Relaxed structures: Pb3GeSn2

Hydrostatic pressure was applied to Pb3GeSn2. The atoms and the lattice relaxed at each pressure.

Pb3GeSn2 (P3m1), at 2 GPa, relaxed in r2SCAN (VASP):
{"group": "P3m1", "cell": {"a": 4.579, "c": 11.448}, "sites": [["Ge", "1b", "1/3", "2/3", 0.9239], ["Pb", "1a", 0, 0, 0.4882], ["Pb", "1c", "2/3", "1/3", 0.5942], ["Pb", "1c", "2/3", "1/3", 0.8522], ["Sn", "1a", 0, 0, 0.2375], ["Sn", "1b", "1/3", "2/3", 0.154]]}

Pb3GeSn2 (P3m1), at 2 GPa, relaxed in PBE (GPAW):
{"group": "P3m1", "cell": {"a": 4.618, "c": 11.566}, "sites": [["Ge", "1b", "1/3", "2/3", 0.9239], ["Pb", "1a", 0, 0, 0.4877], ["Pb", "1c", "2/3", "1/3", 0.5947], ["Pb", "1c", "2/3", "1/3", 0.8524], ["Sn", "1a", 0, 0, 0.2375], ["Sn", "1b", "1/3", "2/3", 0.1539]]}

Pb3GeSn2 (P3m1), at 4 GPa, relaxed in r2SCAN (VASP):
{"group": "P3m1", "cell": {"a": 4.517, "c": 11.309}, "sites": [["Ge", "1b", "1/3", "2/3", 0.9233], ["Pb", "1a", 0, 0, 0.4881], ["Pb", "1c", "2/3", "1/3", 0.5949], ["Pb", "1c", "2/3", "1/3", 0.8522], ["Sn", "1a", 0, 0, 0.2377], ["Sn", "1b", "1/3", "2/3", 0.1537]]}

Pb3GeSn2 (P3m1), at 4 GPa, relaxed in PBE (GPAW):
{"group": "P3m1", "cell": {"a": 4.546, "c": 11.419}, "sites": [["Ge", "1b", "1/3", "2/3", 0.9234], ["Pb", "1a", 0, 0, 0.4874], ["Pb", "1c", "2/3", "1/3", 0.5955], ["Pb", "1c", "2/3", "1/3", 0.8524], ["Sn", "1a", 0, 0, 0.2377], ["Sn", "1b", "1/3", "2/3", 0.1536]]}

Pb3GeSn2 (P3m1), at 6 GPa, relaxed in r2SCAN (VASP):
{"group": "P3m1", "cell": {"a": 4.464, "c": 11.193}, "sites": [["Ge", "1b", "1/3", "2/3", 0.9228], ["Pb", "1a", 0, 0, 0.488], ["Pb", "1c", "2/3", "1/3", 0.5955], ["Pb", "1c", "2/3", "1/3", 0.8523], ["Sn", "1a", 0, 0, 0.2379], ["Sn", "1b", "1/3", "2/3", 0.1535]]}

Pb3GeSn2 (P3m1), at 6 GPa, relaxed in PBE (GPAW):
{"group": "P3m1", "cell": {"a": 4.487, "c": 11.296}, "sites": [["Ge", "1b", "1/3", "2/3", 0.9229], ["Pb", "1a", 0, 0, 0.4873], ["Pb", "1c", "2/3", "1/3", 0.5962], ["Pb", "1c", "2/3", "1/3", 0.8524], ["Sn", "1a", 0, 0, 0.2379], ["Sn", "1b", "1/3", "2/3", 0.1533]]}
